Relaxed structures: MnFePtNi

In MnFePtNi, every Mn atom was replaced by Ti, Co or Pd. Each began in the structure of MnFePtNi, and the atoms and the lattice relaxed within its symmetry.

TiFePtNi (Pmmm), held on the lattice of MnFePtNi, spin-polarized, relaxed in PBE (Quantum ESPRESSO):
{"group": "Pmmm", "cell": {"a": 3.65, "b": 3.784, "c": 3.798}, "sites": [["Fe", "1a", 0, 0, 0], ["Ni", "1f", 0.5, 0.5, 0], ["Pt", "1d", 0.5, 0, 0.5], ["Ti", "1g", 0, 0.5, 0.5]]}
